Relaxed structures: Zr4Se3Te5

In a sheet of Zr4Se3Te5, every Zr atom was replaced by Ti, Mo, Sn or Hf. Each began in the structure of Zr4Se3Te5, and the atoms and the in-plane lattice relaxed within its symmetry.

A sheet of Zr4Se3Te5, relaxed in r2SCAN (VASP):
12
Lattice="3.9456 0 0 0 13.6643 0 0 0 16.6595" pbc="T T F"
Te 1.973 2.282 6.52
Te 0 12.524 6.533
Te 0 5.708 6.589
Te 1.973 9.09 6.628
Zr 1.973 0.014 8.365
Zr 0 3.397 8.382
Zr 1.973 6.784 8.43
Zr 0 10.302 8.419
Se 0 1.129 9.82
Se 1.973 4.49 9.843
Se 1.973 11.443 9.85
Te 0 7.991 10.197

A sheet of Zr4Se3Te5, relaxed in PBEsol (GPAW):
12
Lattice="3.8053 0 0 0 13.2752 0 0 0 16.6595" pbc="T T F"
Te 1.903 2.214 6.496
Te 0 5.532 6.537
Te 0 12.168 6.5
Te 1.903 8.825 6.57
Zr 1.903 0.011 8.379
Zr 0 3.303 8.395
Zr 1.903 6.593 8.416
Zr 0 10.002 8.407
Se 0 1.103 9.878
Se 1.903 4.385 9.891
Se 1.903 11.108 9.89
Te 0 7.771 10.217

A sheet of Ti4Se3Te5, relaxed in r2SCAN (VASP):
12
Lattice="3.7005 0 0 0 12.8679 0 0 0 16.5804" pbc="T T F"
Te 1.85 2.147 6.514
Te 0 11.802 6.516
Te 0 5.36 6.562
Te 1.85 8.559 6.61
Ti 1.85 0.017 8.321
Ti 0 3.193 8.338
Ti 1.85 6.372 8.362
Ti 0 9.723 8.354
Se 0 1.065 9.714
Se 1.85 4.232 9.731
Se 1.85 10.778 9.735
Te 0 7.527 10.056

A sheet of Ti4Se3Te5, relaxed in PBEsol (GPAW):
12
Lattice="3.5892 0 0 0 12.3779 0 0 0 16.5804" pbc="T T F"
Te 1.795 2.069 6.477
Te 0 5.164 6.512
Te 0 11.357 6.475
Te 1.795 8.239 6.551
Ti 1.795 0.016 8.322
Ti 0 3.073 8.341
Ti 0 9.345 8.347
Ti 1.795 6.129 8.354
Se 0 1.019 9.772
Se 1.795 4.076 9.789
Se 1.795 10.351 9.785
Te 0 7.24 10.088

A sheet of Mo4Se3Te5, relaxed in r2SCAN (VASP):
12
Lattice="3.4007 0 0 0 12.4805 0 0 0 16.6398" pbc="T T F"
Te 0 11.395 6.245
Te 0 5.207 6.269
Te 1.7 1.995 6.698
Te 1.7 8.244 6.887
Mo 1.7 12.116 8.204
Mo 1.7 5.783 8.259
Mo 0 3.501 8.366
Mo 0 9.845 8.456
Se 0 1.097 9.569
Te 0 7.352 9.902
Se 1.7 4.068 10.124
Se 1.7 10.52 10.179

A sheet of Mo4Se3Te5, relaxed in PBEsol (GPAW):
12
Lattice="3.2937 0 0 0 12.4182 0 0 0 16.6398" pbc="T T F"
Te 0 11.326 6.245
Te 0 5.156 6.267
Te 1.647 1.962 6.696
Te 1.647 8.175 6.874
Mo 1.647 12.066 8.214
Mo 1.647 5.767 8.268
Mo 0 3.47 8.357
Mo 0 9.784 8.447
Se 0 1.119 9.572
Te 0 7.342 9.902
Se 1.647 4.072 10.132
Se 1.647 10.479 10.184

A sheet of Sn4Se3Te5, relaxed in r2SCAN (VASP):
12
Lattice="4.0174 0 0 0 13.9235 0 0 0 16.6926" pbc="T T F"
Te 2.009 2.324 6.52
Te 0 12.744 6.547
Te 0 5.804 6.59
Te 2.009 9.276 6.648
Sn 2.009 0.017 8.302
Sn 0 3.454 8.319
Sn 2.009 6.916 8.389
Sn 0 10.497 8.387
Se 0 1.166 9.834
Se 2.009 4.561 9.866
Se 2.009 11.701 9.889
Te 0 8.118 10.174

A sheet of Sn4Se3Te5, relaxed in PBEsol (GPAW):
12
Lattice="3.8972 0 0 0 13.7894 0 0 0 16.6926" pbc="T T F"
Te 1.949 2.27 6.494
Te 0 5.703 6.495
Te 1.949 9.218 6.614
Te 0 12.584 6.553
Sn 1.949 0.028 8.346
Sn 0 3.43 8.321
Sn 1.949 6.853 8.314
Sn 0 10.41 8.457
Se 0 1.172 9.881
Se 1.949 4.556 9.862
Se 1.949 11.603 9.963
Te 0 8.016 10.163

A sheet of Hf4Se3Te5, relaxed in r2SCAN (VASP):
12
Lattice="3.916 0 0 0 13.5502 0 0 0 16.719" pbc="T T F"
Te 1.958 2.265 6.54
Te 0 5.664 6.617
Te 0 12.418 6.558
Te 1.958 9.017 6.663
Hf 1.958 0.014 8.356
Hf 0 3.365 8.374
Hf 1.958 6.723 8.433
Hf 0 10.218 8.422
Se 0 1.12 9.803
Se 1.958 4.445 9.829
Se 1.958 11.357 9.841
Te 0 7.919 10.182

A sheet of Hf4Se3Te5, relaxed in PBEsol (GPAW):
12
Lattice="3.8058 0 0 0 13.2404 0 0 0 16.719" pbc="T T F"
Te 1.903 2.209 6.515
Te 0 12.133 6.524
Te 0 5.522 6.566
Te 1.903 8.804 6.606
Hf 1.903 0.015 8.37
Hf 0 3.293 8.385
Hf 1.903 6.574 8.421
Hf 0 9.981 8.411
Se 0 1.099 9.861
Se 1.903 4.362 9.877
Se 1.903 11.086 9.881
Te 0 7.745 10.202

A sheet of Ti4Se3Te5, held on the lattice of Zr4Se3Te5, relaxed in r2SCAN (VASP):
12
Lattice="3.9457 0 0 0 13.6639 0 0 0 16.6595" pbc="T T F"
Te 1.973 2.281 6.677
Te 0 5.686 6.733
Te 0 12.555 6.663
Te 1.973 9.083 6.773
Ti 1.973 0.018 8.404
Ti 0 3.385 8.425
Ti 1.973 6.742 8.447
Ti 0 10.351 8.405
Se 0 1.124 9.669
Se 1.973 4.48 9.696
Se 1.973 11.447 9.68
Te 0 7.999 10.002

A sheet of Ti4Se3Te5, held on the lattice of Zr4Se3Te5, relaxed in PBEsol (GPAW):
12
Lattice="3.8057 0 0 0 13.2752 0 0 0 16.6595" pbc="T T F"
Te 0 12.202 6.639
Te 1.903 2.212 6.657
Te 0 5.514 6.686
Te 1.903 8.828 6.724
Ti 1.903 0.01 8.415
Ti 0 3.287 8.435
Ti 1.903 6.56 8.423
Ti 0 10.047 8.403
Se 0 1.094 9.719
Se 1.903 4.375 9.733
Se 1.903 11.107 9.723
Te 0 7.777 10.017
